Relaxed structures from a DFT study of S on N's site in Si3N4 (P31c)

They can include metastable forms and reference structures, such as a clean host or a free molecule. Learned potentials proposed many of the starting structures, and made any amorphous part.

A periodic cell (N95SSi72, atomic moments summing to 0.5 μB), relaxed in r2SCAN:
168
Lattice="0 13.4278 0 11.6288 6.7139 0 -3.8763 6.7139 -11.2395" pbc="T T T"
Si -2.278 10.543 -11.231
Si 7.54 19.584 -11.225
N -2.695 8.855 -11.026
N 1.24 11.338 -11.017
N -2.442 13.396 -11.026
N 5.3 13.414 -11.026
N 1.202 15.578 -11.044
N -2.642 18.014 -11.019
N 1.4 20.129 -11.031
N 5.063 22.294 -11.029
S 4.864 17.857 -10.804
N 2.689 9.385 -9.717
N -1.681 11.115 -9.697
N 2.857 13.134 -9.703
N -1.154 16.049 -9.709
N 6.634 16.006 -9.667
N 2.145 17.836 -9.709
N -1.041 19.848 -9.716
N 6.819 19.851 -9.678
N 6.066 24.552 -9.726
Si 1.325 12.317 -9.59
Si -1.614 12.854 -9.599
Si 6.122 12.854 -9.601
N 0.013 13.437 -9.599
N 7.759 13.412 -9.592
Si 0.32 15.136 -9.607
Si 8.098 15.098 -9.567
Si -2.558 19.009 -9.6
Si 2.224 19.578 -9.6
N 3.813 20.221 -9.59
Si 4.148 21.906 -9.6
Si 5.268 19.399 -9.061
N -0.006 8.953 -8.743
N 3.885 15.684 -8.719
N 7.764 22.408 -8.741
Si -0.235 7.266 -8.427
Si 1.559 9.616 -8.43
Si -1.345 9.992 -8.415
Si 3.661 13.993 -8.427
Si -2.291 16.329 -8.427
Si 5.464 16.328 -8.401
Si 2.517 16.71 -8.428
Si 7.594 20.727 -8.404
Si 6.396 23.43 -8.443
N -2.611 8.823 -8.196
N 1.198 11.301 -8.208
N -2.406 13.47 -8.208
N 5.304 13.461 -8.216
N 1.249 15.54 -8.219
N -2.649 18.014 -8.208
N 1.397 20.154 -8.205
N 5.088 22.326 -8.223
N 5.113 17.995 -8.069
N -1.032 7.018 -6.89
N 2.174 9.022 -6.908
N -1.161 10.812 -6.886
N 6.592 10.82 -6.916
N 2.853 13.736 -6.899
N -1.679 15.745 -6.896
N 6.077 15.739 -6.875
N 2.692 17.504 -6.878
Si 5.203 21.19 -6.892
Si 2.229 7.287 -6.784
Si 0.314 11.73 -6.78
Si 8.063 11.728 -6.799
N 0.016 13.43 -6.776
N 7.755 13.428 -6.785
Si -1.607 14.013 -6.774
Si 6.126 14.008 -6.787
Si 9.071 14.548 -6.773
Si 1.326 14.552 -6.789
N 6.82 20.518 -6.849
Si 4.156 18.404 -6.695
N 3.839 20.106 -6.735
N 3.868 11.181 -5.951
N -0.011 17.905 -5.925
N 7.748 17.913 -5.91
Si 5.434 10.501 -5.662
Si -0.227 6.164 -5.615
Si 2.523 10.144 -5.631
Si 3.653 12.866 -5.63
Si -1.357 16.869 -5.622
Si 6.401 16.871 -5.598
Si 1.55 17.244 -5.608
Si 9.319 17.251 -5.613
Si 7.557 19.608 -5.596
N 5.069 8.81 -5.466
N 1.405 6.697 -5.393
N 1.245 11.306 -5.401
N 8.992 11.311 -5.417
N 5.29 13.405 -5.413
N 1.198 15.558 -5.399
N 8.955 15.563 -5.394
N 9.206 20.111 -5.39
N 5.103 17.997 -5.332
N -1.164 2.618 -4.092
N -1.038 6.408 -4.085
N 2.715 9.32 -4.102
N 6.048 11.098 -4.13
N 2.848 13.117 -4.095
N 6.595 16.045 -4.069
N 2.169 17.826 -4.082
N 9.949 17.816 -4.085
N 6.728 19.836 -4.074
Si 2.235 6.133 -3.976
N 3.866 6.699 -3.97
Si 4.19 8.394 -4.029
Si 1.321 12.296 -3.978
Si 9.064 12.31 -4.013
Si 6.104 12.837 -3.998
N 0.007 13.421 -3.962
N 7.739 13.418 -3.985
Si 0.308 15.123 -3.976
Si 8.06 15.123 -3.97
Si 10.012 19.547 -3.971
Si 5.196 19.024 -3.949
N 0 8.939 -3.113
N 7.754 8.951 -3.102
N 3.868 15.672 -3.131
Si 6.365 9.967 -2.861
Si -0.232 7.254 -2.798
Si 7.531 7.261 -2.801
Si 1.577 9.591 -2.819
Si 9.329 9.598 -2.812
Si 3.648 13.983 -2.825
Si 5.437 16.328 -2.81
Si 2.519 16.701 -2.811
Si 10.28 16.69 -2.811
N 1.412 6.725 -2.586
N 5.112 8.8 -2.631
N 1.215 11.279 -2.595
N 8.949 11.294 -2.63
N 5.29 13.458 -2.608
N 1.24 15.542 -2.592
N 9.003 15.532 -2.592
N 5.089 18.012 -2.57
N 9.17 20.143 -2.595
N 6.482 10.857 -1.369
N 2.725 4.088 -1.275
N 6.72 7.03 -1.274
N 2.187 9.023 -1.281
N 10.012 8.982 -1.32
Si 7.93 11.785 -1.349
N 2.842 13.742 -1.288
N 10.584 13.713 -1.261
N 6.035 15.762 -1.272
N 10.467 17.519 -1.285
Si 4.188 5.022 -1.16
N 3.872 6.718 -1.169
Si 2.244 7.29 -1.171
Si 10.009 7.254 -1.184
Si 5.184 7.84 -1.185
Si 0.318 11.708 -1.172
N 0.01 13.407 -1.163
N 7.715 13.47 -1.204
Si 6.084 14.037 -1.173
Si 1.311 14.545 -1.174
Si 9.062 14.555 -1.158
N 0.022 4.472 -0.32
N 3.846 11.199 -0.319
N 7.748 17.921 -0.326
Si 7.529 6.177 0.001
Si 10.439 10.016 -0.011
Si 2.514 10.148 -0.002
Si 5.415 10.556 -0.021
Si 3.638 12.884 -0.007
Si 6.388 16.899 -0.01
Si 9.318 17.263 -0.013

A periodic cell (N95SSi72, charge -4, atomic moments summing to 0.4 μB), relaxed in r2SCAN:
168
Lattice="0 13.4278 0 11.6288 6.7139 0 -3.8763 6.7139 -11.2395" pbc="T T T"
Si -2.342 10.516 -11.232
Si -1.289 16.852 -11.231
Si 2.526 23.588 -11.237
N 5.334 13.372 -11.052
Si 6.203 16.965 -11.1
N -2.616 8.814 -10.996
N 1.245 11.324 -11.019
N -2.461 13.394 -11.029
N 1.115 15.536 -11.048
N -2.604 17.99 -11.022
N 1.42 20.149 -11.021
N 5.086 22.289 -11.021
Si 5.123 18.751 -9.928
N 6.671 19.844 -9.763
N 2.727 9.36 -9.702
N -1.682 11.101 -9.702
N 2.856 13.133 -9.704
N -1.181 16.019 -9.69
N -1.019 19.821 -9.707
N 6.069 24.54 -9.711
Si 1.319 12.313 -9.599
Si -1.647 12.836 -9.608
Si 6.135 12.852 -9.608
N -0.011 13.416 -9.582
N 7.781 13.385 -9.593
Si 0.301 15.123 -9.596
Si 8.077 15.096 -9.595
N 6.618 15.936 -9.644
N 2.062 17.847 -9.61
Si -2.537 18.988 -9.604
Si 2.26 19.567 -9.602
Si 4.184 21.797 -9.603
N 3.854 20.15 -9.544
N 0.003 8.952 -8.734
N 7.738 22.36 -8.74
N 3.858 15.654 -8.515
Si 7.473 20.648 -8.489
Si -0.222 7.257 -8.433
Si 1.579 9.6 -8.436
Si -1.352 9.977 -8.433
Si 3.652 13.972 -8.395
Si -2.324 16.294 -8.427
Si 5.457 16.349 -8.433
Si 2.509 16.722 -8.38
Si 6.396 23.403 -8.445
N -2.606 8.805 -8.206
N 1.207 11.292 -8.211
N -2.48 13.438 -8.224
N 5.296 13.424 -8.209
N 1.231 15.527 -8.2
N -2.665 17.985 -8.209
N 5.06 18.01 -8.211
N 1.411 20.18 -8.205
N 5.111 22.268 -8.216
N -1.032 7.013 -6.893
N 2.178 9.031 -6.891
N -1.163 10.8 -6.893
N 6.592 10.806 -6.919
N 2.806 13.674 -6.885
N -1.709 15.732 -6.888
N 6.088 15.742 -6.877
N 2.685 17.556 -6.851
N 6.715 20.44 -6.91
Si 2.24 7.289 -6.795
Si 0.308 11.723 -6.789
Si 8.065 11.723 -6.791
N -0.023 13.42 -6.779
N 7.749 13.423 -6.794
Si -1.658 13.998 -6.8
Si 6.12 14.016 -6.793
Si 1.301 14.54 -6.78
Si 9.066 14.544 -6.782
Si 4.192 18.444 -6.812
N 3.864 20.146 -6.756
Si 5.182 21.254 -6.813
N 3.872 11.183 -5.942
N -0.019 17.895 -5.918
N 7.748 17.906 -5.919
Si -0.236 6.157 -5.612
Si 2.524 10.152 -5.62
Si 5.451 10.531 -5.644
Si 3.652 12.867 -5.614
Si -1.376 16.861 -5.601
Si 6.39 16.869 -5.616
Si 1.554 17.252 -5.599
Si 9.317 17.251 -5.616
Si 7.515 19.597 -5.627
N 1.41 6.694 -5.401
N 5.082 8.846 -5.423
N 1.239 11.309 -5.399
N 8.991 11.322 -5.406
N 5.288 13.409 -5.413
N 1.195 15.557 -5.393
N 8.96 15.564 -5.398
N 5.116 18.033 -5.395
N 9.164 20.114 -5.407
N -1.176 2.62 -4.082
N -1.042 6.412 -4.089
N 2.727 9.334 -4.09
N 6.063 11.121 -4.144
N 2.842 13.117 -4.085
N 6.596 16.062 -4.075
N 2.161 17.833 -4.065
N 9.947 17.832 -4.091
N 6.72 19.854 -4.093
Si 2.241 6.141 -3.979
N 3.873 6.719 -3.973
Si 4.212 8.42 -3.982
Si 1.31 12.305 -3.973
Si 6.118 12.849 -3.975
N -0.01 13.426 -3.972
N 7.745 13.432 -4.01
Si 0.29 15.137 -3.957
Si 8.062 15.126 -3.965
Si 5.193 19.025 -3.977
Si 9.983 19.57 -3.972
Si 9.047 12.285 -3.934
N 0.011 8.954 -3.147
N 7.753 8.984 -3.099
N 3.862 15.683 -3.139
Si -0.232 7.265 -2.811
Si 7.524 7.3 -2.803
Si 1.583 9.593 -2.808
Si 6.404 10.074 -2.785
Si 3.645 13.994 -2.809
Si 5.44 16.315 -2.802
Si 2.516 16.702 -2.795
Si 10.29 16.7 -2.814
Si 9.348 9.636 -2.721
N 1.419 6.746 -2.602
N 5.144 8.827 -2.607
N 1.214 11.279 -2.597
N 8.938 11.301 -2.571
N 5.289 13.522 -2.635
N 1.271 15.513 -2.597
N 9.013 15.56 -2.602
N 5.072 18.008 -2.596
N 9.164 20.159 -2.59
N 6.351 11.155 -1.465
N 2.719 4.076 -1.261
N 6.681 6.951 -1.309
N 2.189 9.02 -1.278
N 10.186 9.01 -1.339
N 7.743 13.503 -1.251
N 2.859 13.712 -1.277
N 10.615 13.76 -1.286
N 6.025 15.762 -1.265
N 10.483 17.508 -1.278
Si 4.182 5.007 -1.166
N 3.861 6.702 -1.18
Si 2.234 7.284 -1.163
Si 10.042 7.328 -1.183
Si 5.182 7.829 -1.181
Si 0.334 11.701 -1.156
N 0.028 13.388 -1.161
Si 6.14 13.999 -1.182
Si 1.323 14.535 -1.154
Si 9.058 14.547 -1.169
Si 8.081 11.675 -0.922
N -0.003 4.451 -0.291
N 3.924 11.155 -0.262
N 7.753 17.914 -0.308
Si 7.545 6.187 -0.012
S 7.859 9.545 0.001
Si 5.627 10.488 -0.004
Si 3.692 12.833 -0.003
Si 11.374 12.836 -0.004
Si 9.322 17.252 0

A periodic cell (N47SSi36, charge +1), relaxed in HSE06:
84
Lattice="3.8763 -6.7139 5.6197 -7.7525 0 5.6197 -3.8763 -6.7139 -5.6197" pbc="T T T"
N -3.872 -6.745 -3.971
N -2.661 -8.854 -2.635
N -6.329 -6.66 -2.602
N -2.582 -4.618 -2.591
N -5.147 -9.267 -1.376
Si -3.707 -8.341 -1.398
N -1.584 -11.179 -1.339
N -8.779 -6.374 -1.269
N -1.036 -6.428 -1.267
N -5.567 -4.384 -1.254
N -1.165 -2.616 -1.286
N -3.894 -6.67 -1.183
Si -5.533 -6.105 -1.162
Si -2.545 -5.582 -1.155
Si -1.061 -10.209 -0.027
Si -6.213 -9.576 -0.024
Si -0.212 -7.251 0.008
Si -7.981 -7.25 -0.004
Si -5.229 -3.256 0.015
Si -2.317 -2.877 -0.02
N -6.332 -6.737 0.217
N -2.68 -4.566 0.215
S -2.918 -9.203 0.361
N -5.586 -9.022 1.523
N -8.789 -7 1.523
N -1.018 -6.995 1.542
N -5.039 -4.086 1.532
N -1.695 -2.313 1.505
N -1.109 -10.86 1.586
Si -10.298 -7.846 1.597
Si -5.522 -7.291 1.648
Si -3.579 -4.993 1.638
Si -1.643 -0.577 1.631
Si 0.346 -11.774 1.687
N -3.889 -6.694 1.673
Si -2.532 -7.721 1.851
N -3.863 -11.159 2.518
N -7.741 -4.482 2.504
N 0.009 -4.464 2.533
Si -4.099 -12.847 2.812
Si -2.285 -10.533 2.838
Si -5.23 -10.145 2.807
Si -7.981 -6.163 2.816
Si -0.206 -6.147 2.832
Si -6.174 -3.827 2.811
Si 1.596 -3.837 2.8
Si -1.382 -3.454 2.765
Si -9.076 -3.439 2.81
N -6.496 -11.313 3.014
N -6.34 -6.698 3.034
N 1.416 -6.716 3.018
N -2.627 -4.625 3.011
N -6.538 -2.143 3.035
N -2.616 -8.835 3.127
N -5.027 -9.332 4.344
N -1.033 -6.403 4.344
N -5.555 -4.407 4.335
Si -6.448 -12.309 4.431
Si 2.263 -6.192 4.427
Si -7.434 -1.721 4.449
Si -3.562 -8.414 4.513
N -3.874 -6.715 4.47
Si -5.505 -6.135 4.45
Si -2.563 -5.584 4.456
N -7.727 -8.93 5.314
N -0.01 -8.939 5.306
N -3.9 -2.219 5.305
Si -6.151 -9.577 5.624
Si -0.228 -7.257 5.625
Si -5.224 -3.28 5.607
N -6.667 -11.254 5.801
N -6.325 -6.737 5.84
N 1.421 -6.733 5.824
N -2.671 -4.553 5.822
N -6.507 -2.136 5.824
N -2.631 -8.824 5.882
N -5.539 -9.032 7.15
N -5.032 -4.096 7.136
N -1.025 -6.996 7.158
Si -2.548 -7.824 7.288
Si -5.494 -7.293 7.258
N -3.869 -6.706 7.274
Si -3.557 -5.005 7.25
N -3.861 -6.74 10.076

A periodic cell (N47SSi36, net moment 1 μB), relaxed in HSE06:
84
Lattice="3.8763 -6.7139 5.6197 -7.7525 0 5.6197 -3.8763 -6.7139 -5.6197" pbc="T T T"
N -3.863 -6.728 -3.99
N -2.655 -8.833 -2.637
N -6.329 -6.651 -2.621
N -2.596 -4.601 -2.609
N -5.133 -9.258 -1.384
Si -3.686 -8.339 -1.366
N -1.603 -11.142 -1.336
N -8.781 -6.381 -1.296
N -1.047 -6.416 -1.279
N -5.576 -4.369 -1.278
N -1.17 -2.598 -1.304
N -3.904 -6.656 -1.221
Si -5.535 -6.091 -1.182
Si -2.56 -5.571 -1.172
Si -6.215 -9.604 -0.056
Si -1.184 -10.122 -0.02
Si -7.985 -7.253 -0.028
Si -0.225 -7.258 0
Si -5.242 -3.228 -0.018
Si -2.325 -2.855 -0.037
N -6.352 -6.721 0.188
N -2.699 -4.539 0.187
S -2.887 -8.992 0.424
N -5.615 -9.02 1.499
N -8.789 -6.998 1.503
N -0.949 -6.975 1.541
N -5.064 -4.037 1.507
N -1.687 -2.292 1.483
N -1.119 -10.847 1.559
Si -10.298 -7.836 1.59
Si -5.534 -7.28 1.614
N -3.946 -6.633 1.624
Si -3.614 -4.95 1.61
Si -1.627 -0.562 1.622
Si 0.344 -11.752 1.653
Si -2.491 -7.442 2.16
N -3.873 -11.158 2.49
N -7.756 -4.471 2.491
N 0.011 -4.43 2.506
Si -4.098 -12.841 2.794
Si -2.3 -10.512 2.808
Si -5.238 -10.137 2.778
Si -7.993 -6.156 2.802
Si -0.167 -6.114 2.818
Si -6.191 -3.811 2.792
Si 1.597 -3.813 2.788
Si -9.091 -3.425 2.793
Si -1.384 -3.428 2.751
N -6.499 -11.315 2.98
N -6.36 -6.698 3.011
N 1.455 -6.676 3.003
N -2.668 -4.541 2.982
N -6.549 -2.129 3.025
N -2.644 -8.846 3.145
N -5.055 -9.345 4.331
Si -2.554 -5.648 4.33
N -5.573 -4.402 4.312
Si -6.438 -12.294 4.412
N -0.941 -6.319 4.37
Si 2.277 -6.154 4.421
Si -5.522 -6.135 4.427
Si -7.438 -1.703 4.439
Si -3.598 -8.432 4.515
N -3.912 -6.733 4.478
N -7.744 -8.94 5.294
N -0.016 -8.909 5.289
N -3.901 -2.221 5.277
Si -6.177 -9.59 5.611
Si -0.202 -7.222 5.623
Si -5.225 -3.279 5.586
N -2.688 -4.584 5.748
N -6.601 -11.274 5.802
N -6.334 -6.736 5.815
N 1.45 -6.723 5.816
N -6.507 -2.125 5.812
N -2.652 -8.818 5.879
N -5.556 -9.02 7.132
N -1.02 -6.999 7.149
N -5.029 -4.088 7.12
Si -5.496 -7.28 7.232
Si -3.548 -5.005 7.197
Si -2.55 -7.815 7.274
N -3.869 -6.702 7.255
N -3.854 -6.721 10.065

A periodic cell (N47SSi36, charge -1), relaxed in HSE06:
84
Lattice="3.8763 -6.7139 5.6197 -7.7525 0 5.6197 -3.8763 -6.7139 -5.6197" pbc="T T T"
N -3.731 -6.688 -4.109
N -2.56 -8.824 -2.658
N -6.329 -6.588 -2.583
N -2.554 -4.602 -2.615
Si -4.039 -8.191 -1.913
N -1.576 -11.176 -1.317
N -8.748 -6.375 -1.291
N -1.003 -6.408 -1.283
N -5.595 -4.328 -1.266
N -1.133 -2.619 -1.299
N -3.906 -6.616 -1.176
Si -5.523 -6.037 -1.161
Si -2.545 -5.601 -1.192
Si -2.327 -2.892 -0.057
Si -1.177 -10.115 -0.023
Si -6.177 -9.624 -0.021
Si -0.206 -7.251 0.004
Si -7.926 -7.249 -0.036
Si -5.215 -3.228 -0.002
S -2.917 -9.012 0.197
N -6.303 -6.706 0.216
N -2.684 -4.583 0.17
N -5.602 -9.017 1.525
N -8.695 -7.004 1.5
N -5.009 -4.069 1.518
N -1.779 -2.436 1.48
Si 0.391 -11.741 1.629
N -1.075 -10.825 1.562
Si -10.207 -7.828 1.568
Si -5.499 -7.291 1.63
N -0.987 -6.989 1.55
Si -3.56 -5.011 1.604
N -3.88 -6.697 1.673
Si -2.516 -7.742 1.782
Si -1.42 -0.768 1.916
N -3.86 -11.13 2.478
N -7.704 -4.475 2.493
N 0.047 -4.478 2.514
Si -4.068 -12.822 2.788
Si -2.273 -10.508 2.791
Si -5.22 -10.129 2.795
Si -7.94 -6.159 2.807
Si -0.165 -6.151 2.845
Si -6.141 -3.82 2.802
Si 1.613 -3.8 2.822
Si -1.388 -3.526 2.754
Si -9.048 -3.437 2.797
N -6.476 -11.308 3.011
N -6.303 -6.691 3.032
N 1.455 -6.721 3.047
N -2.61 -4.71 2.99
N -6.513 -2.139 3.019
N -2.6 -8.814 3.103
N -5.013 -9.311 4.328
N -5.523 -4.407 4.328
N -1.242 -2.74 4.288
Si -6.412 -12.301 4.435
N -0.972 -6.394 4.374
Si -7.408 -1.707 4.438
Si -3.538 -8.415 4.491
N -3.85 -6.723 4.478
Si 2.287 -6.199 4.501
Si -5.476 -6.138 4.451
Si -2.522 -5.614 4.462
N -7.713 -8.932 5.313
N -0.005 -8.929 5.259
N -3.857 -2.228 5.295
Si -6.136 -9.57 5.611
Si -5.187 -3.281 5.605
Si -0.119 -7.245 5.655
N -6.536 -11.244 5.796
N -6.306 -6.736 5.84
N -2.684 -4.586 5.829
N -6.456 -2.124 5.792
N -2.627 -8.817 5.877
N 1.525 -6.803 5.9
N -5.515 -9.022 7.141
N -5.018 -4.098 7.14
N -0.998 -6.997 7.154
Si -2.523 -7.814 7.275
Si -5.479 -7.288 7.272
N -3.853 -6.709 7.272
Si -3.554 -5.011 7.262
N -3.823 -6.73 10.038

A periodic cell (N47SSi36, charge -2, net moment 1 μB), relaxed in HSE06:
84
Lattice="3.8763 -6.7139 5.6197 -7.7525 0 5.6197 -3.8763 -6.7139 -5.6197" pbc="T T T"
N -3.853 -6.728 -3.975
N -6.336 -6.65 -2.618
N -2.567 -4.61 -2.591
N -2.637 -8.821 -2.478
N -1.361 -11.159 -1.357
N -5.274 -9.083 -1.392
N -8.804 -6.44 -1.266
N -1.009 -6.39 -1.266
N -5.562 -4.372 -1.26
N -1.14 -2.621 -1.283
N -3.889 -6.665 -1.207
Si -5.502 -6.118 -1.182
Si -2.557 -5.596 -1.162
Si -3.606 -8.45 -0.975
Si -6.214 -9.561 -0.021
Si -7.991 -7.26 0.021
Si -0.238 -7.273 0.023
Si -5.213 -3.254 -0.001
Si -2.295 -2.877 -0.009
S -3.503 -10.372 0.075
Si -1.399 -10.029 0.091
N -6.35 -6.716 0.209
N -2.665 -4.558 0.21
Si -2.539 -7.908 1.389
N -1.026 -6.937 1.525
N -5.015 -4.065 1.536
N -1.673 -2.295 1.501
N -1.078 -10.859 1.614
N -5.666 -9.002 1.563
Si -5.5 -7.272 1.629
N -8.787 -7.014 1.556
Si -3.549 -5.021 1.637
Si -1.618 -0.559 1.637
Si 0.369 -11.75 1.659
Si -10.31 -7.862 1.715
N -3.882 -6.697 1.651
N -7.728 -4.466 2.488
N 0.019 -4.415 2.609
N -3.887 -11.189 2.65
Si -4.109 -12.869 2.839
Si -2.292 -10.527 2.808
Si -5.232 -10.126 2.822
Si -7.973 -6.149 2.822
Si -0.23 -6.118 2.815
Si -6.159 -3.82 2.81
Si -9.074 -3.434 2.804
Si -1.364 -3.368 2.834
N -2.7 -8.842 2.932
Si 1.622 -3.797 2.917
N -6.473 -11.329 3.012
N -6.325 -6.658 3.018
N 1.419 -6.677 3.022
N -2.609 -4.586 3.013
N -6.533 -2.134 3.021
N -5.047 -9.288 4.344
N -1.044 -6.421 4.337
Si -3.546 -8.393 4.387
N -3.874 -6.695 4.448
Si -5.506 -6.132 4.448
Si 2.303 -6.13 4.424
Si -2.559 -5.575 4.438
N -5.57 -4.392 4.354
Si -6.443 -12.302 4.452
Si -7.412 -1.719 4.472
N -7.772 -8.958 5.344
N 0.012 -8.929 5.309
N -3.93 -2.227 5.344
Si -6.192 -9.589 5.622
Si -0.205 -7.236 5.612
Si -5.245 -3.28 5.655
N -6.498 -11.293 5.846
N -2.617 -8.798 5.804
N -6.323 -6.75 5.825
N 1.452 -6.733 5.809
N -2.715 -4.55 5.814
N -6.527 -2.136 5.886
N -1.021 -6.999 7.15
N -5.55 -9.02 7.155
Si -2.556 -7.823 7.247
N -5.054 -4.09 7.176
Si -5.51 -7.282 7.259
N -3.875 -6.701 7.266
Si -3.572 -4.99 7.267
N -3.842 -6.752 10.079

A periodic cell (N47SSi36, charge -3), relaxed in HSE06:
84
Lattice="3.8763 -6.7139 5.6197 -7.7525 0 5.6197 -3.8763 -6.7139 -5.6197" pbc="T T T"
N -3.845 -6.736 -3.988
N -6.34 -6.64 -2.625
N -2.556 -4.602 -2.596
N -2.652 -8.815 -2.463
N -5.293 -9.03 -1.419
N -1.387 -11.128 -1.318
N -3.903 -6.62 -1.253
N -8.807 -6.467 -1.265
N -1.009 -6.395 -1.269
N -5.584 -4.356 -1.257
N -1.131 -2.619 -1.281
Si -5.506 -6.1 -1.187
Si -2.56 -5.589 -1.166
Si -3.637 -8.425 -0.927
Si -6.136 -9.595 -0.005
Si -7.976 -7.283 0.023
Si -0.221 -7.285 0.016
Si -5.214 -3.248 -0.004
Si -2.292 -2.872 -0.008
S -3.607 -10.473 0.068
Si -1.443 -9.947 0.157
N -6.347 -6.706 0.209
N -2.658 -4.551 0.209
Si -2.568 -8.022 1.265
N -1.042 -6.956 1.492
N -5.006 -4.05 1.537
N -1.67 -2.292 1.499
N -1.084 -10.888 1.622
N -5.681 -8.992 1.595
Si -5.487 -7.263 1.627
N -8.779 -7.021 1.559
Si -3.542 -5.031 1.636
Si -1.614 -0.556 1.639
Si 0.368 -11.754 1.66
Si -10.304 -7.869 1.725
N -3.881 -6.69 1.655
N -7.718 -4.464 2.492
N 0.011 -4.416 2.602
N -3.9 -11.2 2.678
Si -4.114 -12.877 2.841
Si -2.303 -10.531 2.797
Si -5.229 -10.122 2.835
Si -7.969 -6.151 2.823
Si -0.252 -6.13 2.784
Si -6.148 -3.817 2.813
Si -9.063 -3.43 2.805
Si -1.36 -3.357 2.841
N -2.728 -8.854 2.895
Si 1.609 -3.787 2.946
N -6.474 -11.33 3.021
N 1.415 -6.663 3.02
N -6.321 -6.65 3.021
N -2.607 -4.58 3.015
N -6.533 -2.129 3.017
N -1.052 -6.439 4.319
N -5.031 -9.294 4.358
Si -3.538 -8.394 4.362
N -3.872 -6.699 4.445
Si -5.498 -6.127 4.446
Si 2.292 -6.102 4.433
Si -2.559 -5.579 4.432
N -5.56 -4.385 4.358
Si -6.438 -12.305 4.459
Si -7.406 -1.71 4.474
N -7.73 -8.964 5.335
N 0.015 -8.927 5.304
N -3.888 -2.246 5.367
Si -6.177 -9.597 5.628
Si -0.203 -7.231 5.602
Si -5.216 -3.279 5.667
N -2.612 -8.786 5.793
N -6.313 -6.733 5.828
N 1.457 -6.748 5.805
N -2.736 -4.569 5.816
N -6.476 -11.303 5.857
N -6.505 -2.13 5.88
N -1.021 -7 7.143
N -5.535 -9.014 7.16
Si -2.557 -7.819 7.239
N -5.059 -4.086 7.196
Si -5.511 -7.275 7.263
N -3.875 -6.7 7.272
Si -3.578 -4.987 7.277
N -3.85 -6.743 10.077

A periodic cell (N47SSi36, charge -4, net moment 1 μB), relaxed in HSE06:
84
Lattice="3.8763 -6.7139 5.6197 -7.7525 0 5.6197 -3.8763 -6.7139 -5.6197" pbc="T T T"
N -3.841 -6.734 -4.003
N -2.684 -8.847 -2.565
N -6.332 -6.629 -2.63
N -2.566 -4.592 -2.604
N -5.264 -8.979 -1.451
N -1.44 -11.122 -1.326
N -8.795 -6.471 -1.264
N -1 -6.373 -1.283
N -1.129 -2.618 -1.283
N -3.874 -6.626 -1.25
Si -5.479 -6.118 -1.188
Si -2.556 -5.582 -1.17
N -5.563 -4.367 -1.248
Si -3.541 -8.451 -0.92
S -3.751 -10.57 0.006
Si -5.998 -9.638 0.004
Si -7.945 -7.306 0.015
Si -0.244 -7.283 0.008
Si -5.214 -3.249 0
Si -2.294 -2.866 -0.01
Si -1.532 -9.875 0.152
N -6.33 -6.698 0.213
N -2.655 -4.544 0.208
Si -2.62 -8.076 1.316
N -8.767 -7.018 1.543
N -1.072 -6.976 1.481
N -4.996 -4.041 1.542
N -1.667 -2.29 1.489
N -1.116 -10.893 1.605
N -5.676 -8.984 1.631
Si -5.477 -7.261 1.631
Si -3.532 -5.023 1.646
Si -1.609 -0.558 1.637
Si 0.342 -11.747 1.652
Si -10.297 -7.87 1.686
N -3.883 -6.671 1.688
N -7.718 -4.455 2.482
N -0.002 -4.443 2.54
N -3.891 -11.175 2.709
Si -4.102 -12.856 2.844
Si -2.291 -10.502 2.815
Si -7.966 -6.145 2.808
Si -0.275 -6.147 2.766
Si -6.145 -3.814 2.81
Si -9.068 -3.428 2.802
Si -1.336 -3.344 2.843
Si -5.229 -10.112 2.862
Si 1.59 -3.803 2.906
N -6.471 -11.335 3.026
N -2.702 -8.836 3.013
N 1.398 -6.676 3.017
N -6.323 -6.642 3.021
N -2.598 -4.569 3.024
N -6.527 -2.127 3.021
N -1.066 -6.458 4.309
N -5.052 -9.289 4.389
Si -3.553 -8.396 4.424
Si 2.278 -6.091 4.427
Si -2.565 -5.583 4.433
N -5.553 -4.381 4.35
Si -6.431 -12.31 4.465
N -3.884 -6.699 4.471
Si -5.506 -6.122 4.451
Si -7.402 -1.705 4.466
N 0.01 -8.921 5.308
N -7.751 -8.958 5.355
N -3.817 -2.264 5.375
Si -6.208 -9.595 5.642
Si -0.205 -7.222 5.6
Si -5.164 -3.273 5.65
N -2.62 -8.798 5.839
N 1.458 -6.755 5.8
N -6.329 -6.729 5.83
N -2.749 -4.587 5.817
N -6.461 -2.117 5.835
N -6.485 -11.304 5.858
N -1.017 -6.986 7.148
N -5.545 -9.012 7.165
N -5.055 -4.1 7.177
Si -2.552 -7.812 7.257
Si -5.521 -7.273 7.262
N -3.88 -6.705 7.285
Si -3.576 -4.991 7.276
N -3.856 -6.737 10.073
